Relaxed structures: InGaAl5As7

A uniaxial stress strained InGaAl5As7 along [010]. Positive strain is tensile. Indices refer to the conventional cell of the ordered crystal (Cm). The atoms and the rest of the lattice relaxed, so that the only stress is the imposed one.

InGaAl5As7 (Cm), -2% uniaxial strain along [010], relaxed in PBE (VASP):
14
Lattice="-4.0166 0 0 -2.0083 3.3844 -8.3455 0 -10.0735 0.0409" pbc="T T T"
Al -2.008 -6.634 -8.288
As -4.017 -2.635 -7.146
In -4.016 0.011 -7.123
As -2.008 -5.906 -5.902
Al -2.008 -3.418 -5.943
Al -4.017 -6.705 -4.686
As -4.017 0.892 -4.623
As -2.008 -2.503 -3.625
Al -2.008 -0.006 -3.505
As -4.017 -5.821 -2.36
Al -4.017 -3.33 -2.428
Ga -2.008 -6.715 -1.19
As -2.008 -9.206 -1.138
As -4.016 -2.403 -0.144

InGaAl5As7 (Cm), -1% uniaxial strain along [010], relaxed in PBE (VASP):
14
Lattice="-4.0576 0 0 -2.0288 3.3622 -8.313 0 -10.0567 0.0207" pbc="T T T"
Al -2.029 -6.636 -8.279
As -4.058 -2.647 -7.125
In -4.057 0.001 -7.106
As -2.029 -5.91 -5.892
Al -2.029 -3.422 -5.935
Al -4.058 -6.702 -4.689
As -4.058 0.878 -4.603
As -2.029 -2.508 -3.615
Al -2.029 -0.01 -3.497
As -4.058 -5.818 -2.362
Al -4.058 -3.327 -2.431
Ga -2.029 -6.703 -1.202
As -2.029 -9.196 -1.149
As -4.057 -2.402 -0.145

InGaAl5As7 (Cm), +1% uniaxial strain along [010], relaxed in PBE (VASP):
{"group": "Cm", "cell": {"a": 17.777, "b": 4.14, "c": 10.023, "beta": 111.79}, "sites": [["Al", "2a", 0.0004, 0, 0.0066], ["Al", "2a", 0.142, 0, 0.4208], ["Al", "2a", 0.2165, 0.5, 0.1443], ["Al", "2a", 0.2891, 0, 0.8584], ["Al", "2a", 0.3527, 0.5, 0.5712], ["As", "2a", 0.0714, 0.5, 0.4497], ["As", "2a", 0.145, 0, 0.1744], ["As", "2a", 0.2234, 0.5, 0.9017], ["As", "2a", 0.2825, 0, 0.6048], ["As", "2a", 0.3574, 0.5, 0.3257], ["As", "2a", 0.4301, 0, 0.0383], ["As", "2a", 0.4913, 0.5, 0.7549], ["Ga", "2a", 0.4265, 0, 0.2848], ["In", "2a", 0.0716, 0.5, 0.7144]]}

InGaAl5As7 (Cm), +2% uniaxial strain along [010], relaxed in PBE (VASP):
{"group": "Cm", "cell": {"a": 17.696, "b": 4.181, "c": 10.007, "beta": 111.6}, "sites": [["Al", "2a", 0.0003, 0, 0.0067], ["Al", "2a", 0.1419, 0, 0.4209], ["Al", "2a", 0.2164, 0.5, 0.1444], ["Al", "2a", 0.2889, 0, 0.8585], ["Al", "2a", 0.3525, 0.5, 0.5712], ["As", "2a", 0.0717, 0.5, 0.4497], ["As", "2a", 0.1453, 0, 0.1743], ["As", "2a", 0.2237, 0.5, 0.9015], ["As", "2a", 0.2827, 0, 0.6047], ["As", "2a", 0.3576, 0.5, 0.3256], ["As", "2a", 0.4304, 0, 0.0382], ["As", "2a", 0.4915, 0.5, 0.7548], ["Ga", "2a", 0.4265, 0, 0.285], ["In", "2a", 0.0713, 0.5, 0.7145]]}

InGaAl5As7 (Cm), +2% uniaxial strain along [010], other dimensions held, relaxed in PBE (VASP):
{"group": "Cm", "cell": {"a": 17.856, "b": 4.181, "c": 10.04, "beta": 111.97}, "sites": [["Al", "2a", 0.1474, 0, 0.4288], ["Al", "2a", 0.2112, 0.5, 0.1414], ["Al", "2a", 0.2837, 0, 0.8557], ["Al", "2a", 0.3581, 0.5, 0.5791], ["Al", "2a", 0.4998, 0.5, 0.9935], ["As", "2a", 0.0085, 0, 0.2453], ["As", "2a", 0.0698, 0.5, 0.9619], ["As", "2a", 0.1425, 0, 0.6744], ["As", "2a", 0.2173, 0.5, 0.3952], ["As", "2a", 0.2765, 0, 0.0984], ["As", "2a", 0.3549, 0.5, 0.8256], ["As", "2a", 0.4284, 0, 0.5502], ["Ga", "2a", 0.0735, 0.5, 0.7151], ["In", "2a", 0.4287, 0, 0.2855]]}
